Relaxed structures: Au2InGa2

A uniaxial stress strained Au2InGa2 along [0001]. Positive strain is tensile. Indices refer to the conventional cell of the ordered crystal (P63/mmc). The atoms and the rest of the lattice relaxed, so that the only stress is the imposed one.

Au2InGa2 (P63/mmc), relaxed in optB86b-vdW (VASP):
{"group": "P6_3/mmc", "cell": {"a": 4.246, "c": 13.098}, "sites": [["Au", "4f", "1/3", "2/3", 0.1377], ["Ga", "4f", "1/3", "2/3", 0.5643], ["In", "2b", 0, 0, 0.25]]}

Au2InGa2 (P63/mmc), relaxed in rev-vdW-DF2 (CP2K) (doubtful: the pseudopotential, basis or grid may have caused an error):
{"group": "P6_3/mmc", "cell": {"a": 4.261, "c": 13.178}, "sites": [["Au", "4f", "1/3", "2/3", 0.1384], ["Ga", "4f", "1/3", "2/3", 0.563], ["In", "2b", 0, 0, 0.25]]}

Au2InGa2 (P63/mmc), +1% uniaxial strain along [0001], relaxed in r2SCAN (VASP):
{"group": "P6_3/mmc", "cell": {"a": 4.204, "c": 13.215}, "sites": [["Au", "4f", "1/3", "2/3", 0.1376], ["Ga", "4f", "1/3", "2/3", 0.5621], ["In", "2b", 0, 0, 0.25]]}

Au2InGa2 (P63/mmc), +1% uniaxial strain along [0001], relaxed in PBEsol (GPAW):
{"group": "P6_3/mmc", "cell": {"a": 4.192, "c": 13.147}, "sites": [["Au", "4f", "1/3", "2/3", 0.1385], ["Ga", "4f", "1/3", "2/3", 0.5628], ["In", "2b", 0, 0, 0.25]]}

Au2InGa2 (P63/mmc), +1% uniaxial strain along [0001], relaxed in optB86b-vdW (VASP):
{"group": "P6_3/mmc", "cell": {"a": 4.23, "c": 13.232}, "sites": [["Au", "4f", "1/3", "2/3", 0.1377], ["Ga", "4f", "1/3", "2/3", 0.5635], ["In", "2b", 0, 0, 0.25]]}

Au2InGa2 (P63/mmc), +1% uniaxial strain along [0001], relaxed in rev-vdW-DF2 (CP2K) (doubtful: the pseudopotential, basis or grid may have caused an error):
{"group": "P6_3/mmc", "cell": {"a": 4.248, "c": 13.305}, "sites": [["Au", "4f", "1/3", "2/3", 0.1382], ["Ga", "4f", "1/3", "2/3", 0.5629], ["In", "2b", 0, 0, 0.25]]}

Au2InGa2 (P63/mmc), +2% uniaxial strain along [0001], relaxed in r2SCAN (VASP):
{"group": "P6_3/mmc", "cell": {"a": 4.19, "c": 13.345}, "sites": [["Au", "4f", "1/3", "2/3", 0.1376], ["Ga", "4f", "1/3", "2/3", 0.5611], ["In", "2b", 0, 0, 0.25]]}

Au2InGa2 (P63/mmc), +2% uniaxial strain along [0001], relaxed in PBEsol (GPAW):
{"group": "P6_3/mmc", "cell": {"a": 4.177, "c": 13.277}, "sites": [["Au", "4f", "1/3", "2/3", 0.1385], ["Ga", "4f", "1/3", "2/3", 0.562], ["In", "2b", 0, 0, 0.25]]}

Au2InGa2 (P63/mmc), +2% uniaxial strain along [0001], relaxed in optB86b-vdW (VASP):
{"group": "P6_3/mmc", "cell": {"a": 4.216, "c": 13.363}, "sites": [["Au", "4f", "1/3", "2/3", 0.1377], ["Ga", "4f", "1/3", "2/3", 0.5627], ["In", "2b", 0, 0, 0.25]]}

Au2InGa2 (P63/mmc), +2% uniaxial strain along [0001], relaxed in rev-vdW-DF2 (CP2K) (doubtful: the pseudopotential, basis or grid may have caused an error):
{"group": "P6_3/mmc", "cell": {"a": 4.235, "c": 13.437}, "sites": [["Au", "4f", "1/3", "2/3", 0.1381], ["Ga", "4f", "1/3", "2/3", 0.5625], ["In", "2b", 0, 0, 0.25]]}

Au2InGa2 (P63/mmc), +3% uniaxial strain along [0001], relaxed in r2SCAN (VASP):
{"group": "P6_3/mmc", "cell": {"a": 4.179, "c": 13.476}, "sites": [["Au", "4f", "1/3", "2/3", 0.1375], ["Ga", "4f", "1/3", "2/3", 0.5605], ["In", "2b", 0, 0, 0.25]]}

Au2InGa2 (P63/mmc), +3% uniaxial strain along [0001], relaxed in PBEsol (GPAW):
{"group": "P6_3/mmc", "cell": {"a": 4.165, "c": 13.407}, "sites": [["Au", "4f", "1/3", "2/3", 0.1386], ["Ga", "4f", "1/3", "2/3", 0.5612], ["In", "2b", 0, 0, 0.25]]}

Au2InGa2 (P63/mmc), +3% uniaxial strain along [0001], relaxed in optB86b-vdW (VASP):
{"group": "P6_3/mmc", "cell": {"a": 4.203, "c": 13.494}, "sites": [["Au", "4f", "1/3", "2/3", 0.1377], ["Ga", "4f", "1/3", "2/3", 0.562], ["In", "2b", 0, 0, 0.25]]}

Au2InGa2 (P63/mmc), +3% uniaxial strain along [0001], relaxed in rev-vdW-DF2 (CP2K) (doubtful: the pseudopotential, basis or grid may have caused an error):
{"group": "P6_3/mmc", "cell": {"a": 4.223, "c": 13.569}, "sites": [["Au", "4f", "1/3", "2/3", 0.138], ["Ga", "4f", "1/3", "2/3", 0.5624], ["In", "2b", 0, 0, 0.25]]}

Au2InGa2 (P63/mmc), +3% uniaxial strain along [0001], other dimensions held, relaxed in r2SCAN (VASP):
{"group": "P6_3/mmc", "cell": {"a": 4.218, "c": 13.476}, "sites": [["Au", "4f", "1/3", "2/3", 0.1373], ["Ga", "4f", "1/3", "2/3", 0.5613], ["In", "2b", 0, 0, 0.25]]}

Au2InGa2 (P63/mmc), +3% uniaxial strain along [0001], other dimensions held, relaxed in PBEsol (GPAW):
{"group": "P6_3/mmc", "cell": {"a": 4.207, "c": 13.407}, "sites": [["Au", "4f", "1/3", "2/3", 0.1383], ["Ga", "4f", "1/3", "2/3", 0.5622], ["In", "2b", 0, 0, 0.25]]}

Au2InGa2 (P63/mmc), +3% uniaxial strain along [0001], other dimensions held, relaxed in optB86b-vdW (VASP):
{"group": "P6_3/mmc", "cell": {"a": 4.245, "c": 13.494}, "sites": [["Au", "4f", "1/3", "2/3", 0.1375], ["Ga", "4f", "1/3", "2/3", 0.563], ["In", "2b", 0, 0, 0.25]]}

Au2InGa2 (P63/mmc), +3% uniaxial strain along [0001], other dimensions held, relaxed in rev-vdW-DF2 (CP2K) (doubtful: the pseudopotential, basis or grid may have caused an error):
{"group": "P6_3/mmc", "cell": {"a": 4.262, "c": 13.569}, "sites": [["Au", "4f", "1/3", "2/3", 0.138], ["Ga", "4f", "1/3", "2/3", 0.5626], ["In", "2b", 0, 0, 0.25]]}
